Relaxed structures: Ga2B2N3P

In Ga2B2N3P, every Ga atom was replaced by Al or In. Each began in the structure of Ga2B2N3P, and the atoms and the lattice relaxed within its symmetry.

Ga2B2N3P (Pmm2), unstable to distortion according to a learned potential, relaxed in rev-vdW-DF2 (VASP):
{"group": "Pmm2", "cell": {"a": 2.764, "b": 6.031, "c": 5.824}, "sites": [["B", "1b", 0, 0.5, 0.4972], ["B", "1c", 0.5, 0, 0.6915], ["Ga", "1a", 0, 0, 0.2204], ["Ga", "1d", 0.5, 0.5, 0.8977], ["N", "1a", 0, 0, 0.8189], ["N", "1c", 0.5, 0, 0.4374], ["N", "1d", 0.5, 0.5, 0.5867], ["P", "1b", 0, 0.5, 0.1836]]}

Al2B2N3P (Pmm2), unstable to distortion according to a learned potential, relaxed in rev-vdW-DF2 (VASP):
{"group": "Pmm2", "cell": {"a": 2.78, "b": 5.962, "c": 5.642}, "sites": [["Al", "1a", 0, 0, 0.2086], ["Al", "1d", 0.5, 0.5, 0.906], ["B", "1b", 0, 0.5, 0.5077], ["B", "1c", 0.5, 0, 0.6813], ["N", "1a", 0, 0, 0.8245], ["N", "1c", 0.5, 0, 0.4178], ["N", "1d", 0.5, 0.5, 0.5989], ["P", "1b", 0, 0.5, 0.1884]]}

In2B2N3P (Pmm2), unstable to distortion according to a learned potential, relaxed in rev-vdW-DF2 (VASP):
{"group": "Pmm2", "cell": {"a": 2.624, "b": 5.518, "c": 8.011}, "sites": [["B", "1b", 0, 0.5, 0.4912], ["B", "1c", 0.5, 0, 0.6717], ["In", "1a", 0, 0, 0.2703], ["In", "1d", 0.5, 0.5, 0.845], ["N", "1a", 0, 0, 0.7567], ["N", "1c", 0.5, 0, 0.4907], ["N", "1d", 0.5, 0.5, 0.5666], ["P", "1b", 0, 0.5, 0.241]]}

In2B2N3P (Pmm2), held on the lattice of Ga2B2N3P, relaxed in rev-vdW-DF2 (VASP):
{"group": "Pmm2", "cell": {"a": 2.764, "b": 6.03, "c": 5.825}, "sites": [["B", "1b", 0, 0.5, 0.4818], ["B", "1c", 0.5, 0, 0.7141], ["In", "1a", 0, 0, 0.2154], ["In", "1d", 0.5, 0.5, 0.8765], ["N", "1a", 0, 0, 0.8391], ["N", "1c", 0.5, 0, 0.4745], ["N", "1d", 0.5, 0.5, 0.548], ["P", "1b", 0, 0.5, 0.184]]}
